Computed properties of FeMnNi2 (F-43m)

This crystal was derived from FeCoNi2 (F-43m; itself made from Ni3Fe by substitution) by replacing Co by Mn.

The geometry is from PBEsol (Quantum ESPRESSO, 45 Ry cutoff) under symmetry constraints. Values from the machine-learned potential MACE-MPA-0 follow a separate relaxation.

Computing times, on virtual CPUs of a shared server
Method | k-points | One run
PBEsol (Quantum ESPRESSO) | 13×13×13 | 1.8 min on 6 CPUs
MACE-MPA-0 | n/a | under 1 s on 1 CPU
One run is the wall time to compute the 4-atom cell from scratch, at fixed geometry with those k-points, plus any analysis of its bands, orbitals and charges, which differs between methods.

A machine-learned potential finds that this structure, once disturbed, distorts and gains at least 81 meV per atom. The density of states is a broadened average over interpolated bands, and can be 20% or more from the value at the Fermi level itself. The formation energy's elemental references include antiferromagnetic fcc Mn. The Fermi velocity is from interpolated bands, which at times puts it 10 to 20% too low. Bulk FeMnNi2 was computed with parallel spins. At its relaxed geometry under PBEsol, one antiparallel start ends about 15 meV per magnetic atom lower, so the moment, gap and stability given are not the ground state's.

The crystal is cubic (F-43m). Its primitive cell in extended XYZ format, in Å:
4
Lattice="0 2.8113 2.8113 2.8113 0 2.8113 2.8113 2.8113 0" pbc="T T T"
Fe 0 0 0
Mn 4.217 4.217 4.217
Ni 1.406 1.406 1.406
Ni 2.811 2.811 2.811

Property | Method and value
Formation energy (eV/atom) | PBEsol gives 0.103, MACE-MPA-0 gives 0.062
Spin moment per atom (μB) | PBEsol gives 1.71
Volume per atom (Å³) | PBEsol gives 11.11, MACE-MPA-0 gives 11.51
Density of states at E_F (states/eV per atom) | PBEsol gives 0.98
Mean Fermi velocity (10⁵ m/s) | PBEsol gives 1.8

It has no band gap in PBEsol, and the states at the Fermi level are mainly Ni d, Mn d and Fe d. In VASP, PBEsol gives a density of states at E_F of 1.11 states/eV per atom.

At 0 K, MACE-MPA-0 finds almost no stiffness against one strain. In PBEsol it is unstable against its elements.